Relaxed structures: CoNi2Cu5

One point defect at a time was put into CoNi2Cu5: Ni-on-Cu antisite (next to 11 Cu and 1 Ni); Cu vacancy (next to 10 Cu and 2 Ni); O interstitial. The perfect cell has 32 atoms. Its lattice was held, and the atoms relaxed.

A neutral Ni-on-Cu antisite (next to 11 Cu and 1 Ni) in CoNi2Cu5 (Pm), 32-atom cell, spin-polarized, relaxed in r2SCAN:
32
Lattice="4.3406 4.9739 0.0169 4.3406 -4.9739 0.0169 -2.9256 0 -8.2582" pbc="T T T"
Cu 2.147 -3.73 -6.188
Cu -0.021 -2.485 -6.193
Cu 2.15 -1.245 -6.186
Cu -0.017 0.007 -6.183
Cu 4.32 -0.002 -6.176
Cu 2.146 1.243 -6.174
Cu -0.017 2.48 -6.183
Cu 2.15 3.732 -6.186
Cu 2.89 -2.49 -4.086
Cu 5.04 -1.251 -4.102
Cu 0.699 -1.236 -4.119
Cu -1.451 0.003 -4.103
Cu 2.874 0.004 -4.085
Ni 0.698 1.243 -4.119
Cu 5.04 1.243 -4.102
Cu 2.874 2.483 -4.085
Cu 5.756 -2.492 -2.06
Cu 1.415 0.005 -2.077
Cu 5.762 -0.001 -2.05
Cu 5.762 2.488 -2.05
Ni 3.598 -3.73 -2.015
Ni 3.59 -1.239 -1.998
Ni 3.592 1.243 -2
Ni 3.59 3.726 -1.998
Ni 4.352 -2.486 -0.01
Co 6.531 -1.25 0
Co 2.19 -1.236 -0.017
Ni 0.012 -0.001 -0.027
Ni 4.359 0.001 -0.001
Co 2.19 1.243 -0.018
Co 6.531 1.243 0.002
Ni 4.359 2.486 -0.001

A neutral Ni-on-Cu antisite (next to 11 Cu and 1 Ni) in CoNi2Cu5 (Pm), 32-atom cell, spin-polarized, relaxed in PBEsol:
32
Lattice="4.321 4.9542 0.0203 4.321 -4.9542 0.0203 -2.9191 0 -8.1893" pbc="T T T"
Cu -0.022 -2.476 -6.155
Cu 2.14 -3.716 -6.137
Cu 2.141 -1.24 -6.136
Cu -0.019 0.005 -6.145
Cu 4.299 -0.001 -6.135
Cu 2.138 1.239 -6.125
Cu -0.019 2.472 -6.145
Cu 2.141 3.717 -6.136
Cu 0.688 -1.232 -4.084
Cu 5.009 -1.245 -4.063
Ni 0.686 1.239 -4.083
Cu 5.009 1.239 -4.063
Cu 2.869 -4.952 -4.048
Cu 2.869 -2.48 -4.048
Cu 2.854 0.004 -4.047
Cu 2.854 2.473 -4.047
Ni 3.571 -3.716 -1.989
Cu 5.721 -2.481 -2.024
Ni 3.563 -1.235 -1.975
Cu 1.4 0.004 -2.044
Cu 5.726 -0.001 -2.017
Ni 3.566 1.239 -1.975
Cu 5.726 2.478 -2.017
Ni 3.563 3.712 -1.975
Ni 4.345 -2.477 0.004
Co 2.186 -1.234 -0.018
Co 6.507 -1.243 0.002
Ni 0.024 0 -0.016
Ni 4.349 0.001 0.01
Co 2.186 1.239 -0.02
Co 6.507 1.239 0.001
Ni 4.349 2.476 0.01

A neutral Cu vacancy (next to 10 Cu and 2 Ni) in CoNi2Cu5 (Pm), 32-atom cell, spin-polarized, relaxed in r2SCAN:
31
Lattice="4.3406 4.9739 0.0169 4.3406 -4.9739 0.0169 -2.9256 0 -8.2582" pbc="T T T"
Cu 2.151 -3.74 -6.172
Cu 4.315 -2.487 -6.169
Cu 2.14 -1.249 -6.179
Cu -0.031 0 -6.172
Cu 4.32 0 -6.176
Cu 2.14 1.249 -6.179
Cu 4.315 2.487 -6.169
Cu 2.151 3.74 -6.172
Cu 2.876 -2.534 -4.082
Cu 0.672 -1.229 -4.112
Cu 5.044 -1.238 -4.109
Cu 2.876 0 -4.085
Cu 0.672 1.229 -4.112
Cu 5.044 1.238 -4.109
Cu 2.876 2.534 -4.082
Cu 5.768 -2.485 -2.059
Cu 1.423 0 -2.065
Cu 5.786 0 -2.098
Cu 5.768 2.485 -2.059
Ni 3.596 -3.746 -1.999
Ni 3.601 -1.249 -2.009
Ni 3.601 1.249 -2.009
Ni 3.596 3.746 -1.999
Ni 4.358 -2.489 -0.011
Co 2.198 -1.241 -0.008
Co 6.53 -1.237 -0.009
Ni 0.019 0 -0.012
Ni 4.363 0 -0.013
Co 2.198 1.241 -0.008
Co 6.53 1.237 -0.009
Ni 4.358 2.489 -0.011

A neutral Cu vacancy (next to 10 Cu and 2 Ni) in CoNi2Cu5 (Pm), 32-atom cell, spin-polarized, relaxed in PBEsol:
31
Lattice="4.321 4.9542 0.0203 4.321 -4.9542 0.0203 -2.9191 0 -8.1893" pbc="T T T"
Cu 2.147 -3.726 -6.117
Cu -0.025 -2.478 -6.147
Cu 2.133 -1.244 -6.129
Cu -0.03 0 -6.138
Cu 4.3 0 -6.134
Cu 2.133 1.244 -6.129
Cu -0.025 2.478 -6.147
Cu 2.147 3.726 -6.117
Cu 0.656 -1.223 -4.078
Cu 5.015 -1.233 -4.071
Cu 0.656 1.223 -4.078
Cu 5.015 1.233 -4.071
Cu 2.855 -2.522 -4.044
Cu 2.855 0 -4.047
Cu 2.855 2.522 -4.044
Cu 5.75 0 -2.063
Ni 3.567 -3.727 -1.977
Cu 5.729 -2.476 -2.026
Ni 3.573 -1.244 -1.982
Cu 1.405 0 -2.035
Ni 3.573 1.244 -1.982
Cu 5.729 2.476 -2.026
Ni 3.567 3.727 -1.977
Ni 4.349 -2.481 0.004
Co 2.191 -1.238 -0.01
Co 6.505 -1.234 -0.009
Ni 0.03 0 -0.005
Ni 4.355 0 0
Co 2.191 1.238 -0.01
Co 6.505 1.234 -0.009
Ni 4.349 2.481 0.004

A neutral O interstitial in CoNi2Cu5 (Pm), 32-atom cell, spin-polarized, relaxed in r2SCAN:
33
Lattice="4.3406 4.9739 0.0169 4.3406 -4.9739 0.0169 -2.9256 0 -8.2582" pbc="T T T"
Cu 2.224 1.186 -6.351
Cu 2.224 3.863 -6.351
Cu 4.247 -2.449 -6.323
Cu 2.161 -3.681 -6.216
Cu 0.016 -2.449 -6.226
Cu 2.161 -1.217 -6.216
Cu 0.013 0.029 -6.231
Cu 4.354 0.047 -6.214
O 1.473 2.525 -5.156
Cu 2.886 -4.937 -4.114
Cu 2.885 -2.449 -4.112
Cu 0.737 -1.213 -4.149
Cu 2.886 0.039 -4.114
Cu 5.078 1.289 -4.132
Cu 4.983 -1.109 -4.02
Cu 0.642 1.184 -4.037
Cu 3.022 2.525 -3.984
Cu 1.436 -2.449 -2.104
Cu 1.449 0.026 -2.08
Cu 5.789 0.049 -2.063
Ni 3.601 -3.688 -2.019
Cu 5.785 -2.449 -2.039
Ni 3.601 -1.211 -2.019
Ni 3.623 1.258 -2.013
Ni 3.623 3.792 -2.013
Co 2.228 -1.221 -0.067
Ni 4.371 0.014 -0.062
Ni 0.031 0.061 -0.079
Co 2.205 1.253 -0.059
Co 6.569 1.296 -0.05
Ni 4.375 2.525 -0.085
Ni 4.383 -2.449 -0.026
Co 6.546 -1.178 -0.042

A neutral O interstitial in CoNi2Cu5 (Pm), 32-atom cell, spin-polarized, relaxed in PBEsol:
33
Lattice="4.321 4.9542 0.0203 4.321 -4.9542 0.0203 -2.9191 0 -8.1893" pbc="T T T"
Cu 4.222 -2.44 -6.28
Cu 2.224 1.186 -6.285
Cu 2.224 3.844 -6.285
Cu 2.149 -3.668 -6.169
Cu 0.011 -2.44 -6.19
Cu 2.149 -1.211 -6.169
Cu 0.016 0.035 -6.188
Cu 4.337 0.04 -6.168
O 1.446 2.515 -5.117
Cu 2.865 -4.922 -4.078
Cu 2.869 -2.44 -4.076
Cu 0.728 -1.21 -4.115
Cu 2.865 0.043 -4.078
Cu 5.049 1.285 -4.094
Cu 4.954 -1.106 -3.977
Cu 0.633 1.182 -3.997
Cu 2.997 2.515 -3.956
Cu 1.423 -2.44 -2.071
Cu 1.433 0.024 -2.051
Ni 3.575 -3.676 -1.995
Cu 5.752 -2.44 -2.01
Ni 3.575 -1.203 -1.995
Cu 5.754 0.051 -2.031
Ni 3.598 1.257 -1.99
Ni 3.598 3.772 -1.99
Co 2.222 -1.205 -0.069
Ni 0.041 0.057 -0.068
Co 2.198 1.245 -0.062
Ni 4.364 2.515 -0.066
Ni 4.368 -2.44 -0.021
Co 6.519 -1.17 -0.042
Ni 4.362 0.018 -0.047
Co 6.543 1.28 -0.049
